Crystal record: GaAl2As3 (Pm)

The starting structure is that of AlAs (F-43m), with 1/3 of the Al replaced by Ga in one ordered arrangement.

We optimised the atoms and lattice with plane-wave r2SCAN in VASP, keeping the symmetry. For comparison we relaxed it with PBEsol (GPAW) and the machine-learned potential PET-MAD-S 1.6.

Computing times, on virtual CPUs of a shared AMD EPYC server
Method | k-points | One run
r2SCAN (VASP) | 4×6×3 | not given
r2SCAN (GPAW) | 4×6×3 | 8.5 min on 8 CPUs
PBEsol (GPAW) | 4×6×3 | 93 s on 2 CPUs
MN15-L (VASP) | 4×6×3 | not given
rSCAN (GPAW) | 4×6×3 | 9.1 min on 8 CPUs
HSE06 (VASP) | 2×3×2 | not given
PET-MAD-S 1.6 | n/a | under 1 s on 1 CPU
One run is the wall time to compute the 12-atom cell from scratch, at fixed geometry with those k-points, plus any analysis of its bands, orbitals and charges, which differs between methods. Semilocal runs correct the energies, forces and stresses of HSE06 (VASP) for a coarse k-mesh, and a single run's time leaves them out.

The hardness isn't simulated, but is estimated as 0.151 times the shear modulus, by Teter's empirical rule. In tests on known covalent crystals, that was typically within 20% of the measured hardness, and at times 50% off. It leaves out the hardening of real samples by alloying, dopants and other defects.

data_GaAl2As3
_symmetry_space_group_name_H-M 'Pm'
_symmetry_Int_Tables_number 6
_cell_length_a 6.946
_cell_length_b 4.015
_cell_length_c 9.825
_cell_angle_alpha 90
_cell_angle_beta 90.04
_cell_angle_gamma 90
loop_
_atom_site_label
_atom_site_fract_x
_atom_site_fract_y
_atom_site_fract_z
Al1 0.5006 0.5 0.9997
Al2 0.6669 0 0.3338
Al3 0.1664 0.5 0.3335
Al4 0.334 0 0.6661
Ga1 0.9994 0 0.9999
Ga2 0.8331 0.5 0.6671
As1 0.1671 0.5 0.0834
As2 0.666 0 0.0837
As3 0.8333 0.5 0.4166
As4 0.0006 0 0.75
As5 0.3332 0 0.4162
As6 0.4993 0.5 0.75

Property | r2SCAN | PBEsol | PET-MAD-S 1.6
Formation energy (eV/atom) | −0.571 | −0.388 | −0.558
Bulk modulus (GPa) | n/a | 72 | 67
Vickers hardness estimate (GPa) | n/a | 6.1 | 6.0
Shear modulus (GPa) | n/a | 40 | 40

The tight-binding model GFN1-xTB disagrees on the Vickers hardness estimate, giving 4.3 GPa.

At 0 K, PBEsol finds no imaginary vibration at the zone centre.